Orthorhombic ScAgTiSe4 from first principles

ScAgTiSe4 was built from ScAgTiS4 (Imma) by replacing S by Se.

How was it computed?
VASP relaxed the cell in r2SCAN, with PBE PAW potentials (Sc_sv, Ti_sv, Se, Ag), a 450 eV cutoff, Gaussian smearing of 0.02 eV. That geometry also served for the hybrid HSE06 (VASP). A copy was also relaxed with PBEsol (VASP).

Computing times, on virtual CPUs of a shared AMD EPYC server
Method | k-points | One run
r2SCAN (VASP) | 5×5×5 | not given
r2SCAN (GPAW) | 5×5×5 | 59 min on 8 CPUs
PBEsol (VASP) | 5×5×5 | not given
TM (VASP) | 5×5×5 | not given
B1WC (VASP) | 2×2×2 | not given
HSE06 (VASP) | 2×2×2 | not given
One run is the wall time to compute the 14-atom cell from scratch, at fixed geometry with those k-points, plus any analysis of its bands, orbitals and charges, which differs between methods. Semilocal runs correct the energies, forces and stresses of B1WC (VASP) and HSE06 (VASP) for a coarse k-mesh, and a single run's time leaves them out.

The HSE06 k-mesh is coarse, which can put its gap about 0.1 eV off.

What does the calculation predict?
Method | Band gap (eV) | Formation energy (eV/atom) | Volume per atom (Å³)
r2SCAN | 0.00 | −1.278 | 23.83
HSE06 | 0.36 | n/a | n/a
PBEsol | 0.00 | −1.076 | 22.98

It has no band gap in r2SCAN.

What is known of its stability?
At 0 K, the machine-learned potential PET-OMAD-S finds no imaginary vibration at the zone centre.

Where are the atoms?
The crystal is orthorhombic (Imma). Its primitive cell in extended XYZ format, in Å:
14
Lattice="-3.8215 3.9528 5.5216 3.8215 -3.9528 5.5216 3.8215 3.9528 -5.5216" pbc="T T T"
Se 0 4.167 2.716
Se 3.821 -0.215 2.806
Se 3.821 3.738 -2.806
Se 0 0.215 8.327
Se 1.818 5.929 0.199
Se 2.003 -1.976 5.322
Se 2.003 1.976 5.721
Se 1.818 1.976 -0.199
Sc 0 3.953 0
Sc 0 0 0
Ti 1.911 -1.976 2.761
Ti 1.911 1.976 -2.761
Ag 3.821 1.976 1.428
Ag 0 1.976 4.094

Sc has 6 Se at 2.69 to 2.72 Å; Ti has 6 Se at 2.56 to 2.60 Å; Ag has 4 Se at 2.58 to 2.59 Å.